MgThIBr5 (Cm)

MgThIBr5 was modelled from MgThI6 (P-31m) by replacing 83.3% of the I by Br in an ordered pattern.

Method
We optimised the atoms and lattice with plane-wave r2SCAN+D3(BJ) in our DFT code, keeping the symmetry. For comparison we relaxed it with the hybrid HSE06+D3(BJ) (our DFT code) and rVV10 (our DFT code).

Computing times, on virtual CPUs of a shared AMD EPYC server
Method | k-points | One run
r2SCAN+D3(BJ) (our DFT code) | 4×4×4 | 66 s on 1 CPU
rVV10 (our DFT code) | 4×4×4 | 38 s on 1 CPU
r2SCAN+rVV10 (VASP) | 4×4×4 | not given
DD-r2SCANH (VASP) | 3×3×2 | not given
HSE06+D3(BJ) (our DFT code) | 3×3×3 | 1.8 min on 1 CPU
One run is the wall time to compute the 8-atom cell from scratch, at fixed geometry with those k-points, plus any analysis of its bands, orbitals and charges, which differs between methods. One run of DD-r2SCANH (VASP) leaves out the run for its permittivity. Semilocal runs correct the energies, forces and stresses of HSE06+D3(BJ) (our DFT code) for a coarse k-mesh, and a single run's time leaves them out.

Spin-orbit coupling is left out of the properties listed below, though the crystal holds I and Th. The formation energy's elemental references include the Br2 molecule and the I2 molecule. HSE06+D3(BJ) (our DFT code): In tests on layered crystals, this functional made a layer's own lattice about 1% too small, and put the layers about 3% too close. The HSE06+D3(BJ) k-mesh is coarse, which can put its gap about 0.05 eV off.

Structure
The crystal is monoclinic (Cm). Its primitive cell in extended XYZ format, in Å:
8
Lattice="6.847 0.0814 0.0443 -3.353 5.9703 0.0443 0.0448 0.0775 7.0528" pbc="T T T"
Mg 0.057 0.098 7.041
Br -1.195 5.968 1.659
Br 4.754 0.192 5.448
Br 5.766 1.949 1.659
Br -2.211 4.213 5.448
Br 1.136 1.967 5.409
I 2.318 4.015 1.801
Th 0.059 0.102 3.538

Stability
At 0 K, r2SCAN+D3(BJ) finds no imaginary vibration at the zone centre.

Properties
Property | Method and value
Band gap (eV) | r2SCAN+D3(BJ) gives 3.56, HSE06+D3(BJ) gives 4.07, rVV10 gives 2.94
Formation energy (eV/atom) | r2SCAN+D3(BJ) gives −1.934, rVV10 gives −1.806
Volume per atom (Å³) | r2SCAN+D3(BJ) gives 36.27, HSE06+D3(BJ) gives 34.18, rVV10 gives 35.54
Bulk modulus (GPa) | HSE06+D3(BJ) gives 13, rVV10 gives 13

In r2SCAN+D3(BJ) the gap is nearly direct; the valence edge is mainly I p and Br p; the conduction edge is mainly Th f. The hybrid DD-r2SCANH in the program VASP disagrees on the band gap, giving 5.47 eV.